Orthorhombic SnSiO4 from first principles

This crystal was modelled from SnGeO4 (P2/m; itself made from SnO2 by substitution) by rearranging the Ge and Sn atoms into a pattern of space group Immm, then replacing Ge by Si.

The DFT code relaxed the cell in PBE, with the DFT code's soft PAW datasets, plane waves to 420 eV, Gaussian smearing of 0.02 eV. That geometry also served for the hybrid HSE06. A copy was also relaxed with the machine-learned potential MACE-MPA-0.

Computing times, on virtual CPUs of a shared Intel Xeon (Granite Rapids) server
Method | k-points | One run
PBE | 3×3×3 | 64 s on 1 CPU
r2SCAN+rVV10 | 3×3×3 | 49 s on 1 CPU
HSE06 | 2×2×2 | 2.9 min on 1 CPU
MACE-MPA-0 | n/a | 1.1 s on 1 CPU
One run is the wall time to compute the 24-atom cell from scratch, at fixed geometry with those k-points, plus any analysis of its bands, orbitals and charges, which differs between methods.

A machine-learned potential finds that this structure, once disturbed, distorts and gains at least 32 meV per atom.

data_SnSiO4
_symmetry_space_group_name_H-M 'Immm'
_symmetry_Int_Tables_number 71
_cell_length_a 6.459
_cell_length_b 6.489
_cell_length_c 11.827
_cell_angle_alpha 90
_cell_angle_beta 90
_cell_angle_gamma 90
loop_
_atom_site_label
_atom_site_fract_x
_atom_site_fract_y
_atom_site_fract_z
O1 0 0.3008 0.2295
O2 0 0.3293 0
O3 0.5 0.1916 0
O4 0.1932 0 0.3594
O5 0.1852 0 0.138
Si1 0 0.5 0.1238
Sn1 0.5 0 0.1371
Si2 0 0 0.2477
Sn2 0 0 0.5
Sn3 0 0 0

Si has 6 O at 1.76 to 1.99 Å; Sn has 6 O at 2.00 to 2.14 Å.

Property | Method and value
Band gap (eV) | PBE gives 1.94, HSE06 gives 3.76
Formation energy (eV/atom) | PBE gives −1.960, MACE-MPA-0 gives −2.168
Volume per atom (Å³) | PBE gives 10.33, MACE-MPA-0 gives 10.32
Harmonic-mean electron mass (m_e) | PBE gives 0.269
Harmonic-mean hole mass (m_e) | PBE gives 1.55

In PBE the gap is direct in this ordered cell; the valence edge is mainly O p; the conduction edge is mainly Sn s, O s and Si s.

At 0 K, PBE finds it unstable, with imaginary vibration at the zone centre (down to 157i cm⁻¹).